Relaxed structures: GaAl2BP4

In GaAl2BP4, one B atom in 4 was replaced by Si or Zn. All runs used one cell of 32 atoms, in which the atoms and the lattice relaxed.

Si substituting for B in GaAl2BP4 (P3m1), 1 in 4, relaxed in r2SCAN (VASP):
{"group": "P3m1", "cell": {"a": 7.492, "c": 12.31}, "sites": [["Al", "1a", 0, 0, 0.0036], ["Al", "1c", "2/3", "1/3", 0.2652], ["Al", "3d", 0.1707, 0.3415, 0.2588], ["Al", "3d", 0.5016, 0.0032, 0.9977], ["B", "3d", 0.0212, 0.5106, 0.5064], ["Ga", "1c", "2/3", "1/3", 0.7313], ["Ga", "3d", 0.1691, 0.3381, 0.7417], ["P", "1a", 0, 0, 0.1982], ["P", "1a", 0, 0, 0.6797], ["P", "1c", "2/3", "1/3", 0.4571], ["P", "1c", "2/3", "1/3", 0.924], ["P", "3d", 0.0043, 0.5022, 0.6673], ["P", "3d", 0.1663, 0.3327, 0.9323], ["P", "3d", 0.1849, 0.3698, 0.4524], ["P", "3d", 0.5023, 0.0045, 0.189], ["Si", "1a", 0, 0, 0.4962]]}

Si substituting for B in GaAl2BP4 (P3m1), 1 in 4, relaxed in PBEsol (Quantum ESPRESSO):
{"group": "P3m1", "cell": {"a": 7.465, "c": 12.294}, "sites": [["Al", "1a", 0, 0, 0.0045], ["Al", "1c", "2/3", "1/3", 0.2671], ["Al", "3d", 0.1712, 0.3423, 0.2595], ["Al", "3d", 0.5017, 0.0034, 0.9977], ["B", "3d", 0.019, 0.5095, 0.506], ["Ga", "1c", "2/3", "1/3", 0.731], ["Ga", "3d", 0.1689, 0.3379, 0.7414], ["P", "1a", 0, 0, 0.1992], ["P", "1a", 0, 0, 0.6788], ["P", "1c", "2/3", "1/3", 0.4593], ["P", "1c", "2/3", "1/3", 0.9229], ["P", "3d", 0.0042, 0.5021, 0.6667], ["P", "3d", 0.1662, 0.3323, 0.9317], ["P", "3d", 0.1856, 0.3711, 0.4531], ["P", "3d", 0.5028, 0.0056, 0.1889], ["Si", "1a", 0, 0, 0.4945]]}

Zn substituting for B in GaAl2BP4 (P3m1), 1 in 4, relaxed in r2SCAN (VASP):
{"group": "P3m1", "cell": {"a": 7.466, "c": 12.407}, "sites": [["Al", "1a", 0, 0, 0.004], ["Al", "1c", "2/3", "1/3", 0.263], ["Al", "3d", 0.1707, 0.3414, 0.2604], ["Al", "3d", 0.5016, 0.0032, 0.9992], ["B", "3d", 0.0232, 0.5116, 0.5052], ["Ga", "1c", "2/3", "1/3", 0.7327], ["Ga", "3d", 0.1672, 0.3344, 0.7442], ["P", "1a", 0, 0, 0.1967], ["P", "1a", 0, 0, 0.6813], ["P", "1c", "2/3", "1/3", 0.4542], ["P", "1c", "2/3", "1/3", 0.9234], ["P", "3d", 0.005, 0.5025, 0.6656], ["P", "3d", 0.1671, 0.3343, 0.9328], ["P", "3d", 0.1826, 0.3652, 0.451], ["P", "3d", 0.5019, 0.0038, 0.1884], ["Zn", "1a", 0, 0, 0.4965]]}

Zn substituting for B in GaAl2BP4 (P3m1), 1 in 4, relaxed in PBEsol (Quantum ESPRESSO):
{"group": "P3m1", "cell": {"a": 7.429, "c": 12.398}, "sites": [["Al", "1a", 0, 0, 0.005], ["Al", "1c", "2/3", "1/3", 0.2648], ["Al", "3d", 0.171, 0.3419, 0.2616], ["Al", "3d", 0.5018, 0.0037, 0.9994], ["B", "3d", 0.0208, 0.5104, 0.5047], ["Ga", "1c", "2/3", "1/3", 0.7325], ["Ga", "3d", 0.167, 0.3341, 0.7439], ["P", "1a", 0, 0, 0.1973], ["P", "1a", 0, 0, 0.679], ["P", "1c", "2/3", "1/3", 0.4562], ["P", "1c", "2/3", "1/3", 0.9223], ["P", "3d", 0.005, 0.5025, 0.6649], ["P", "3d", 0.167, 0.334, 0.932], ["P", "3d", 0.1826, 0.3652, 0.452], ["P", "3d", 0.5022, 0.0044, 0.1884], ["Zn", "1a", 0, 0, 0.4943]]}

Zn substituting for B in GaAl2BP4 (P3m1), 1 in 4, relaxed in HSE06 (VASP):
{"group": "P3m1", "cell": {"a": 7.458, "c": 12.398}, "sites": [["Al", "1a", 0, 0, 0.0045], ["Al", "1c", "2/3", "1/3", 0.2637], ["Al", "3d", 0.171, 0.342, 0.2605], ["Al", "3d", 0.5017, 0.0033, 0.9994], ["B", "3d", 0.022, 0.511, 0.5048], ["Ga", "1c", "2/3", "1/3", 0.7326], ["Ga", "3d", 0.1672, 0.3344, 0.7442], ["P", "1a", 0, 0, 0.1973], ["P", "1a", 0, 0, 0.6809], ["P", "1c", "2/3", "1/3", 0.4552], ["P", "1c", "2/3", "1/3", 0.9235], ["P", "3d", 0.005, 0.5025, 0.6649], ["P", "3d", 0.1671, 0.3342, 0.9331], ["P", "3d", 0.1837, 0.3673, 0.451], ["P", "3d", 0.5021, 0.0042, 0.1886], ["Zn", "1a", 0, 0, 0.4949]]}
